Magnetic moments of Co4MnC2P (I4/mcm)

The starting structure is that of Fe4CoB2P (I4/mcm), with Co replaced by Mn, Fe replaced by Co, and B replaced by C.

Method
VASP relaxed the atoms and the lattice in PBE, with PBE PAW potentials (C, P, Mn_pv, Co), a 520 eV cutoff, Gaussian smearing of 0.1 eV and 7×7×7 k-points along the computed cell's own vectors. The spins are collinear and spin–orbit coupling is left out, so no moment has an orbital part. An atom's moment is the part within a sphere round it, so the atoms' moments needn't add up to the cell's. In a test, such moments on V to Ni lay typically 0.2 to 0.4 μB from measured ordered moments.

Computing times, on virtual CPUs of a shared server
Method | k-points | Work | Runs | Total CPU time
PBE (VASP) | 7×7×7 | 1 cell of 16 atoms, relaxed | 5 | 6.3 h
A total includes any relaxation, mostly from another method's geometry, and further runs for band edges, spin states, other properties or references, whose cells and meshes can differ.

A machine-learned potential finds that the relaxed structure, once disturbed, distorts and gains about 65 meV per atom or more. The PBE formation energy is against the pure elements, each relaxed by the same method, and has no fitted corrections. In a test on known compounds, such values lay typically 0.05 eV per atom from measured enthalpies, and over 0.18 in one case of ten.

Structure
The crystal is tetragonal (I4/mcm). Its 16-atom cell in fractional coordinates:
a, b, c = 6.688, 6.688, 6.688 Å; α, β, γ = 134.74°, 134.74°, 65.93°
C 0.8974 0.3974 0.2948
C 0.1026 0.6026 0.7052
C 0.3974 0.1026 0.5
C 0.6026 0.8974 0.5
P 0.25 0.25 0
P 0.75 0.75 0
Mn 0.5 0.5 0
Mn 0 0 0
Co 0.5307 0.0307 0.8527
Co 0.178 0.678 0.1473
Co 0.0307 0.178 0.5
Co 0.678 0.5307 0.5
Co 0.4693 0.9693 0.1473
Co 0.822 0.322 0.8527
Co 0.9693 0.822 0.5
Co 0.322 0.4693 0.5

Spin moments in μB, in the same order of atoms:
PBE: −0.01 −0.01 −0.01 −0.01 −0.02 −0.02 2.06 2.06 0.85 0.85 0.85 0.85 0.85 0.85 0.85 0.85

Results
Property | Method and value
Net spin moment of the 16-atom cell | PBE gives 10.83 μB
Formation energy | PBE gives 0.127 eV/atom
Volume | PBE gives 9.29 Å³ per atom

In PBE the state given has parallel spins, and no gap or one of under 0.1 eV. Its spins started with sizes of 4 μB on Mn and 2.5 μB on Co. The crystal was first relaxed from a start with parallel spins, and two other patterns of signs were then tried at that geometry. Both ended with much the same moments as the first. An order that wasn't tried may lie lower. The relaxation kept the symmetry of the atoms and their starting spins. Any distortions of under 0.02 Å were then averaged out.

As the formation energy is positive, the crystal is unstable against its elements in this method.